Cu3In2GaSe6 (P-4m2)

The starting structure is that of CuInSe2 (P-4m2), with 1/3 of the In replaced by Ga in one ordered arrangement.

Method
The geometry is from PBEsol (VASP, 500 eV cutoff) under symmetry constraints. Single-point runs followed with the hybrid PBE0 (VASP). Values from the machine-learned potential SevenNet-0 follow a separate relaxation.

Computing times, on virtual CPUs of a shared server
Method | k-points | One run
PBEsol (VASP) | 6×6×2 | 2.4 min on 8 CPUs
r2SCAN (VASP) | 6×6×2 | 29 min on 4 CPUs
PBE0 (VASP) | 3×3×1 | 11 min on 2 CPUs
SevenNet-0 | n/a | under 1 s on 1 CPU
One run is the wall time to compute the 12-atom cell from scratch, at fixed geometry with those k-points, plus any analysis of its bands, orbitals and charges, which differs between methods.

Structure
The crystal is tetragonal (P-4m2). Its primitive cell in POSCAR format:
Cu3In2GaSe6
1.0
-4.0431 0 0
0 -4.0431 0
0 0 17.0747
Cu Ga Se In
3 1 6 2
Direct
0 0 0.6572
0 0 0
0 0 0.3428
0.5 0.5 0.5
0.5 0 0.7322
0 0.5 0.9254
0.5 0 0.0746
0 0.5 0.2678
0.5 0 0.4169
0 0.5 0.5831
0.5 0.5 0.8288
0.5 0.5 0.1712

In has 4 Se at 2.61 Å; Ga has 4 Se at 2.47 Å; Cu has 4 Se at 2.38 to 2.39 Å.

Properties
Property | Method and value
Band gap (eV) | PBEsol gives 0.00, PBE0 gives 1.45
Formation energy (eV/atom) | PBEsol gives −0.416, SevenNet-0 gives −0.457
Volume per atom (Å³) | PBEsol gives 23.26, SevenNet-0 gives 24.46
Bulk modulus (GPa) | SevenNet-0 gives 52
Highest TO phonon at Γ (cm⁻¹) | SevenNet-0 gives 228

It has no band gap in PBEsol.

Stability
At 0 K, local-orbital revPBE+D3(BJ) in the program CP2K finds it unstable, with imaginary vibration at the zone centre (down to 214i cm⁻¹).